Sb2N4Se3S (Cm)

Sb2N4Se3S was built from SbN2Se2 (C2/m) by replacing 25% of the Se by S in an ordered pattern.

The DFT code relaxed the cell in r2SCAN+D3(BJ), with the DFT code's soft PAW datasets, plane waves to 500 eV, Gaussian smearing of 0.1 eV. A copy was also relaxed with the hybrid HSE06+D3(BJ) and rVV10.

Computing times, on virtual CPUs of a shared AMD EPYC server
Method | k-points | One run
r2SCAN+D3(BJ) | 8×5×8 | 3.5 min on 1 CPU
rVV10 | 8×5×8 | 2.2 min on 1 CPU
HSE06+D3(BJ) | 8×5×8 | 84 s on 12 CPUs
One run is the wall time to compute the 10-atom cell from scratch, at fixed geometry with those k-points, plus any analysis of its bands, orbitals and charges, which differs between methods.

The formation energy's elemental references include the S8 molecule. HSE06+D3(BJ): In tests on layered crystals, this functional made a layer's own lattice about 1% too small, and put the layers about 3% too close. HSE06+D3(BJ) tends to make a metal's bands too wide and its moments too large, so a GGA is often nearer to measurement. The density of states is a broadened average over interpolated bands, and can be 20% or more from the value at the Fermi level itself.

The crystal is monoclinic (Cm). Its primitive cell in JSON:
{"lattice_angstrom": [[0.0, 3.792, 0.0], [-6.5958, 0.0, -0.4901], [-2.7527, 1.896, 9.6908]], "species": ["N", "N", "N", "N", "S", "Se", "Se", "Se", "Sb", "Sb"], "fractional": [[0.7334, 0.6813, 0.5331], [0.2273, 0.1769, 0.5454], [0.7702, 0.8276, 0.4595], [0.2648, 0.3216, 0.4704], [0.5776, 0.2171, 0.8447], [0.0868, 0.7145, 0.8263], [0.9179, 0.2818, 0.1642], [0.4178, 0.7803, 0.1644], [0.0015, 0.0013, 0.997], [0.5025, 0.4977, 0.995]]}

At 0 K, r2SCAN+D3(BJ) finds no imaginary vibration at the zone centre.

Property | r2SCAN+D3(BJ) | HSE06+D3(BJ) | rVV10
Formation energy (eV/atom) | −0.106 | −0.063 | −0.078
Volume per atom (Å³) | 24.75 | 23.94 | 25.32
Bulk modulus (GPa) | n/a | n/a | 16
Density of states within 0.4 eV of E_F (states/eV per atom) | 0.32 | 0.27 | 0.36

It has no band gap in r2SCAN+D3(BJ), and the states at the Fermi level are mainly Se p and Sb s. It has none in HSE06+D3(BJ) either.